Trigonal W2V2Se7Te from first principles

This crystal was modelled from W2Mo2Se7Te (P3m1; itself made from WSe2 by substitution) by replacing Mo by Re, then replacing Re by V.

Method
Structure relaxed by PBE+D3(BJ) in the program VASP.

Computing times, on virtual CPUs of a shared server
Method | k-points | One run
PBE+D3(BJ) (VASP) | 11×11×1 | 2.7 min on 8 CPUs
One run is the wall time to compute the 12-atom cell from scratch, at fixed geometry with those k-points, plus any analysis of its bands, orbitals and charges, which differs between methods.

The density of states is a broadened average over interpolated bands, and can be 20% or more from the value at the Fermi level itself. The spins were started parallel, and another order may lie lower.

Properties
Method | Formation energy (eV/atom) | Spin moment per atom (μB) | Volume per atom (Å³) | Density of states within 0.4 eV of E_F (states/eV per atom)
PBE+D3(BJ) | −0.554 | 0.14 | 20.04 | 0.34

It has no band gap in PBE+D3(BJ), and the states at the Fermi level are mainly V d.

Structure
The crystal is trigonal (P3m1). Its primitive cell in POSCAR format:
W2V2Se7Te
1.0
3.3148 0 0
-1.6574 2.8707 0
0 0 25.2748
Se V Te W
7 2 1 2
Direct
0.3333 0.6667 0.4395
0.6667 0.3333 0.1894
0.3333 0.6667 0.3071
0.6667 0.3333 0.064
0.3333 0.6667 0.9477
0.6667 0.3333 0.684
0.6667 0.3333 0.5585
0.3333 0.6667 0.1267
0.3333 0.6667 0.6212
0.3333 0.6667 0.8062
0.6667 0.3333 0.3733
0.6667 0.3333 0.8824